Relaxed structures: InGaTe2

In InGaTe2, a fraction x of the Ga atoms was replaced by Al. Every composition used one cell of 8 atoms with 2 of these sites, and the atoms and the lattice relaxed.

InGaTe2 (P-6m2), relaxed in r2SCAN+D3(BJ) (VASP):
{"group": "P-6m2", "cell": {"a": 4.186, "c": 17.487}, "sites": [["Ga", "2g", 0, 0, 0.4305], ["In", "2i", "2/3", "1/3", 0.0793], ["Te", "2g", 0, 0, 0.1621], ["Te", "2i", "2/3", "1/3", 0.3616]]}

InGaTe2 (P-6m2), relaxed in rev-vdW-DF2 (VASP):
{"group": "P-6m2", "cell": {"a": 4.218, "c": 17.383}, "sites": [["Ga", "2g", 0, 0, 0.4293], ["In", "2i", "2/3", "1/3", 0.0804], ["Te", "2g", 0, 0, 0.165], ["Te", "2i", "2/3", "1/3", 0.3585]]}

InGaTe2 (P-6m2), relaxed in LDA (GPAW):
{"group": "P-6m2", "cell": {"a": 4.126, "c": 16.893}, "sites": [["Ga", "2g", 0, 0, 0.4286], ["In", "2i", "2/3", "1/3", 0.0806], ["Te", "2g", 0, 0, 0.1658], ["Te", "2i", "2/3", "1/3", 0.3569]]}

In2AlGaTe4 (P3m1), relaxed in r2SCAN+D3(BJ) (VASP):
{"group": "P3m1", "cell": {"a": 4.186, "c": 17.566}, "sites": [["Al", "1b", "1/3", "2/3", 0.4297], ["Ga", "1b", "1/3", "2/3", 0.5707], ["In", "1a", 0, 0, 0.0783], ["In", "1a", 0, 0, 0.9205], ["Te", "1a", 0, 0, 0.3615], ["Te", "1a", 0, 0, 0.6401], ["Te", "1b", "1/3", "2/3", 0.161], ["Te", "1b", "1/3", "2/3", 0.8382]]}

In2AlGaTe4 (P3m1), relaxed in rev-vdW-DF2 (VASP):
{"group": "P3m1", "cell": {"a": 4.213, "c": 17.469}, "sites": [["Al", "1b", "1/3", "2/3", 0.4288], ["Ga", "1b", "1/3", "2/3", 0.5716], ["In", "1a", 0, 0, 0.0794], ["In", "1a", 0, 0, 0.9194], ["Te", "1a", 0, 0, 0.3587], ["Te", "1a", 0, 0, 0.6429], ["Te", "1b", "1/3", "2/3", 0.1639], ["Te", "1b", "1/3", "2/3", 0.8352]]}

In2AlGaTe4 (P3m1), relaxed in LDA (GPAW):
{"group": "P3m1", "cell": {"a": 4.126, "c": 17.002}, "sites": [["Al", "1b", "1/3", "2/3", 0.4282], ["Ga", "1b", "1/3", "2/3", 0.5733], ["In", "1a", 0, 0, 0.0791], ["In", "1a", 0, 0, 0.9191], ["Te", "1a", 0, 0, 0.3565], ["Te", "1a", 0, 0, 0.6453], ["Te", "1b", "1/3", "2/3", 0.1639], ["Te", "1b", "1/3", "2/3", 0.8346]]}

InAlTe2 (P-6m2), relaxed in r2SCAN+D3(BJ) (VASP):
{"group": "P-6m2", "cell": {"a": 4.189, "c": 17.698}, "sites": [["Al", "2g", 0, 0, 0.4279], ["In", "2i", "2/3", "1/3", 0.0784], ["Te", "2g", 0, 0, 0.1601], ["Te", "2i", "2/3", "1/3", 0.3596]]}

InAlTe2 (P-6m2), relaxed in rev-vdW-DF2 (VASP):
{"group": "P-6m2", "cell": {"a": 4.211, "c": 17.588}, "sites": [["Al", "2g", 0, 0, 0.4271], ["In", "2i", "2/3", "1/3", 0.0794], ["Te", "2g", 0, 0, 0.1633], ["Te", "2i", "2/3", "1/3", 0.3567]]}
